Relaxed structures: Hf4Zr3CN6

In Hf4Zr3CN6, one N atom in 18 (site 6 of 6) was replaced by O or F. All runs used one cell of 42 atoms, in which the atoms and the lattice relaxed.

Hf4Zr3CN6 (Cm), relaxed in r2SCAN:
{"group": "Cm", "cell": {"a": 5.595, "b": 3.231, "c": 18.585, "beta": 95.81}, "sites": [["C", "2a", 0.4996, 0, 0.4988], ["Hf", "2a", 0.0719, 0.5, 0.7158], ["Hf", "2a", 0.143, 0, 0.4293], ["Hf", "2a", 0.2141, 0.5, 0.1423], ["Hf", "2a", 0.2862, 0, 0.8584], ["N", "2a", 0.0701, 0, 0.21], ["N", "2a", 0.1419, 0.5, 0.9254], ["N", "2a", 0.2165, 0, 0.6492], ["N", "2a", 0.2853, 0.5, 0.3564], ["N", "2a", 0.3577, 0, 0.0734], ["N", "2a", 0.429, 0.5, 0.7868], ["Zr", "2a", 0.3572, 0.5, 0.5718], ["Zr", "2a", 0.428, 0, 0.2837], ["Zr", "2a", 0.4996, 0.5, 0.9987]]}

Hf4Zr3CN6 (Cm), relaxed in PBEsol:
{"group": "Cm", "cell": {"a": 5.561, "b": 3.212, "c": 18.449, "beta": 95.8}, "sites": [["C", "2a", 0.4997, 0, 0.499], ["Hf", "2a", 0.0719, 0.5, 0.7159], ["Hf", "2a", 0.1429, 0, 0.4289], ["Hf", "2a", 0.2141, 0.5, 0.1422], ["Hf", "2a", 0.286, 0, 0.8581], ["N", "2a", 0.0703, 0, 0.2106], ["N", "2a", 0.1421, 0.5, 0.9262], ["N", "2a", 0.2161, 0, 0.6483], ["N", "2a", 0.2853, 0.5, 0.3562], ["N", "2a", 0.3576, 0, 0.0728], ["N", "2a", 0.429, 0.5, 0.7869], ["Zr", "2a", 0.3573, 0.5, 0.572], ["Zr", "2a", 0.428, 0, 0.2838], ["Zr", "2a", 0.4997, 0.5, 0.9991]]}

O substituting for N (site 6 of 6) in Hf4Zr3CN6 (Cm), 1 in 18, relaxed in r2SCAN:
42
Lattice="-4.8481 2.7998 -0.001 4.8475 2.7987 0.0019 -1.6213 -0.936 -18.4994" pbc="T T T"
O -1.621 0.931 -17.13
N 1.611 0.93 -17.136
N -0.006 3.729 -17.136
Hf -4.785 2.754 -15.83
Hf 1.544 2.758 -15.833
Hf -1.624 2.877 -15.829
N -3.22 1.853 -14.625
N -0.02 1.855 -14.624
N 3.226 1.883 -14.623
Zr -1.625 0.928 -13.273
Zr -3.232 3.729 -13.242
Zr -0.003 3.735 -13.241
N -0.01 0.003 -11.899
N -1.619 2.79 -11.899
N 1.619 2.801 -11.897
Hf -3.234 1.864 -10.557
Hf -0.004 1.864 -10.56
Hf 3.228 1.865 -10.555
C -1.618 0.932 -9.269
C 1.613 0.931 -9.271
C -0.003 3.731 -9.271
Zr -0.003 0 -7.921
Zr -1.618 2.797 -7.921
Zr 1.612 2.797 -7.92
N -3.234 1.865 -6.49
N -0.003 1.865 -6.49
N 3.23 1.865 -6.488
Hf -1.617 0.933 -5.258
Hf 1.615 0.933 -5.258
Hf 0 3.732 -5.258
N -0.002 0.007 -3.949
N -1.611 2.795 -3.949
N 1.609 2.795 -3.949
Hf -3.234 1.865 -2.633
Hf 0 1.866 -2.598
Hf 3.229 1.865 -2.631
N -1.603 0.941 -1.378
N 1.6 0.942 -1.38
N 0 3.714 -1.38
Zr -1.684 2.841 -0.056
Zr 1.681 2.837 -0.05
Zr 0.001 5.52 -0.055

O substituting for N (site 6 of 6) in Hf4Zr3CN6 (Cm), 1 in 18, relaxed in PBEsol:
42
Lattice="-4.8184 2.7825 -0.0012 4.8178 2.7816 0.0024 -1.6128 -0.9311 -18.3628" pbc="T T T"
O -1.612 0.924 -17.014
N 1.6 0.923 -17.022
N -0.007 3.706 -17.022
Hf -4.761 2.74 -15.719
Hf 1.537 2.742 -15.721
Hf -1.615 2.853 -15.718
N -3.204 1.843 -14.505
N -0.018 1.844 -14.505
N 3.206 1.868 -14.503
Zr -1.615 0.923 -13.173
Zr -3.215 3.707 -13.142
Zr -0.004 3.708 -13.141
N -0.01 0.002 -11.817
N -1.61 2.772 -11.817
N 1.608 2.783 -11.813
Hf -3.215 1.852 -10.487
Hf -0.004 1.852 -10.489
Hf 3.208 1.853 -10.485
C -1.609 0.926 -9.198
C 1.602 0.925 -9.199
C -0.004 3.707 -9.199
Zr -0.003 0 -7.858
Zr -1.608 2.779 -7.858
Zr 1.602 2.78 -7.857
N -3.214 1.853 -6.458
N -0.004 1.853 -6.458
N 3.209 1.853 -6.456
Hf -1.607 0.927 -5.217
Hf 1.604 0.927 -5.216
Hf -0.001 3.708 -5.216
N -0.002 0.007 -3.917
N -1.602 2.777 -3.917
N 1.599 2.778 -3.917
Hf -3.214 1.854 -2.618
Hf 0 1.855 -2.584
Hf 3.21 1.853 -2.616
N -1.598 0.932 -1.352
N 1.595 0.934 -1.354
N 0 3.697 -1.354
Zr -1.666 2.819 -0.047
Zr 1.664 2.815 -0.041
Zr 0.002 5.494 -0.046

F substituting for N (site 6 of 6) in Hf4Zr3CN6 (Cm), 1 in 18, relaxed in r2SCAN:
42
Lattice="-4.8609 2.8074 0 4.86 2.8059 0.0001 -1.6202 -0.9354 -18.5496" pbc="T T T"
F -1.618 0.937 -17.16
N 1.617 0.937 -17.18
N 0 3.738 -17.18
Hf -4.706 2.714 -15.823
Hf 1.464 2.716 -15.823
Hf -1.624 2.988 -15.823
N -3.194 1.844 -14.653
N -0.045 1.845 -14.653
N 3.239 1.925 -14.653
Zr -1.625 0.933 -13.305
Zr -3.234 3.739 -13.244
Zr 0 3.75 -13.244
N -0.01 0.007 -11.911
N -1.62 2.795 -11.911
N 1.631 2.813 -11.912
Hf -3.24 1.871 -10.576
Hf -0.001 1.871 -10.582
Hf 3.24 1.872 -10.576
C -1.62 0.936 -9.286
C 1.62 0.936 -9.29
C 0 3.742 -9.29
Zr 0 0.001 -7.945
Zr -1.62 2.806 -7.945
Zr 1.619 2.806 -7.946
N -3.24 1.871 -6.516
N 0 1.871 -6.514
N 3.239 1.871 -6.516
Hf -1.621 0.935 -5.279
Hf -3.24 3.742 -5.278
Hf 0 3.743 -5.278
N -0.001 0.014 -3.982
N -1.609 2.799 -3.982
N 1.608 2.8 -3.981
Hf -3.242 1.872 -2.681
Hf -1.621 4.676 -2.681
Hf -0.001 1.871 -2.613
N -1.589 0.954 -1.4
N 1.587 0.954 -1.401
N -0.001 3.705 -1.401
Zr -1.765 2.892 -0.1
Zr 1.763 2.889 -0.101
Zr 0.001 5.445 -0.1

F substituting for N (site 6 of 6) in Hf4Zr3CN6 (Cm), 1 in 18, relaxed in PBEsol:
42
Lattice="-4.8308 2.7898 -0.0001 4.8301 2.7887 0.0002 -1.6107 -0.9299 -18.4136" pbc="T T T"
N 1.608 0.931 -17.068
N 0 3.716 -17.068
F -1.611 0.929 -17.045
Hf -4.684 2.701 -15.714
Hf 1.461 2.703 -15.714
Hf -1.614 2.961 -15.713
N -3.181 1.836 -14.534
N -0.04 1.837 -14.533
N 3.219 1.905 -14.533
Zr -1.614 0.928 -13.203
Zr -3.217 3.717 -13.143
Zr 0 3.723 -13.143
N -0.01 0.006 -11.829
N -1.61 2.778 -11.829
N 1.62 2.795 -11.828
Hf -3.22 1.859 -10.505
Hf -0.001 1.859 -10.509
Hf 3.22 1.86 -10.505
C -1.61 0.93 -9.215
C 1.61 0.93 -9.218
C 0 3.718 -9.218
Zr -0.001 0.001 -7.882
Zr -1.61 2.788 -7.882
Zr 1.609 2.789 -7.882
N -3.221 1.859 -6.483
N 0 1.859 -6.482
N 3.219 1.86 -6.483
Hf -1.61 0.93 -5.24
Hf 1.611 0.929 -5.24
Hf 0 3.719 -5.24
N -0.001 0.014 -3.951
N -1.599 2.782 -3.951
N 1.598 2.782 -3.95
Hf -3.222 1.86 -2.664
Hf -1.611 4.648 -2.664
Hf 0 1.86 -2.599
N -1.584 0.945 -1.374
N 1.583 0.945 -1.375
N -0.001 3.688 -1.375
Zr -1.746 2.869 -0.093
Zr 1.745 2.867 -0.094
Zr 0.001 5.421 -0.093
